Relaxed structures: Pt3NiAl4

Biaxial strain was applied to Pt3NiAl4 in the (0001) plane. Positive strain is tensile. Indices refer to the conventional cell of the ordered crystal (R3). On the cubic axes of the simpler crystal in which Ni and Pt aren't told apart, (0001) is of the type {111}. The atoms and the rest of the lattice relaxed, so that the only stress is the imposed one.

Pt3NiAl4 (R3), -2.4% biaxial strain in the (0001) plane, relaxed in PBEsol (VASP):
{"group": "R3", "cell": {"a": 6.643, "c": 8.519}, "sites": [["Al", "3a", 0, 0, 0.6498], ["Al", "9b", 0.0448, 0.2736, 0.116], ["Ni", "3a", 0, 0, 0.3485], ["Pt", "9b", 0.098, 0.699, 0.5512]]}

Pt3NiAl4 (R3), -1.2% biaxial strain in the (0001) plane, relaxed in PBEsol (VASP):
{"group": "R3", "cell": {"a": 6.725, "c": 8.412}, "sites": [["Al", "3a", 0, 0, 0.6498], ["Al", "9b", 0.0443, 0.2734, 0.1167], ["Ni", "3a", 0, 0, 0.3491], ["Pt", "9b", 0.0972, 0.6994, 0.5504]]}

Pt3NiAl4 (R3), +1.2% biaxial strain in the (0001) plane, relaxed in PBEsol (VASP):
{"group": "R3", "cell": {"a": 6.888, "c": 8.225}, "sites": [["Al", "3a", 0, 0, 0.3488], ["Al", "9b", 0.1031, 0.3932, 0.5494], ["Ni", "3a", 0, 0, 0.6501], ["Pt", "9b", 0.0334, 0.7611, 0.1177]]}

Pt3NiAl4 (R3), +2.4% biaxial strain in the (0001) plane, relaxed in PBEsol (VASP):
{"group": "R3", "cell": {"a": 6.97, "c": 8.142}, "sites": [["Al", "3a", 0, 0, 0.3474], ["Al", "9b", 0.1022, 0.393, 0.5493], ["Ni", "3a", 0, 0, 0.6501], ["Pt", "9b", 0.0337, 0.7591, 0.1182]]}

Pt3NiAl4 (R3), +2.4% biaxial strain in the (0001) plane, other dimensions held, relaxed in PBEsol (VASP):
{"group": "R3", "cell": {"a": 6.97, "c": 8.313}, "sites": [["Al", "3a", 0, 0, 0.3475], ["Al", "9b", 0.1028, 0.3928, 0.5499], ["Ni", "3a", 0, 0, 0.6492], ["Pt", "9b", 0.0327, 0.7598, 0.1178]]}
